Relaxed structures: HfTiN2

Films of HfTiN2 with (10-10) faces were cut to different thicknesses. Each has the bulk's composition, and bare surfaces. The in-plane lattice was held at the bulk's, and all atoms relaxed.

The (10-10) surface of HfTiN2 (P-3m1), 5.3 Å film, relaxed in PBE (VASP):
8
Lattice="3.0766 0 0 0 5.4141 0 0 0 17.4433" pbc="T T F"
N 0 3.973 6.798
Hf 1.538 5.346 7.332
Ti 1.538 2.766 7.459
N 0 1.359 8.277
N 1.538 4.055 9.166
Ti 0 2.648 9.984
Hf 0 0.068 10.111
N 1.538 1.441 10.645

The (10-10) surface of HfTiN2 (P-3m1), 8.0 Å film, relaxed in PBE (VASP):
12
Lattice="3.0766 0 0 0 5.4141 0 0 0 20.1092" pbc="T T F"
N 0 3.973 6.776
Hf 1.538 5.345 7.298
Ti 1.538 2.755 7.462
N 0 1.366 8.278
N 1.538 4.033 9.171
Hf 0 0 10.055
Ti 0 2.707 10.055
N 1.538 1.381 10.938
N 0 4.048 11.831
Ti 1.538 2.659 12.647
Hf 1.538 0.069 12.812
N 0 1.441 13.333

The (10-10) surface of HfTiN2 (P-3m1), 10.7 Å film, relaxed in PBE (VASP):
16
Lattice="3.0766 0 0 0 5.4141 0 0 0 22.7752" pbc="T T F"
N 0 3.968 6.765
Hf 1.538 5.339 7.292
Ti 1.538 2.751 7.444
N 0 1.368 8.283
N 1.538 4.024 9.162
Hf 0 0.001 10.03
Ti 0 2.693 10.046
N 1.538 1.396 10.936
N 0 4.018 11.839
Ti 1.538 2.721 12.729
Hf 1.538 5.413 12.745
N 0 1.39 13.613
N 1.538 4.046 14.492
Ti 0 2.663 15.331
Hf 0 0.075 15.483
N 1.538 1.446 16.011
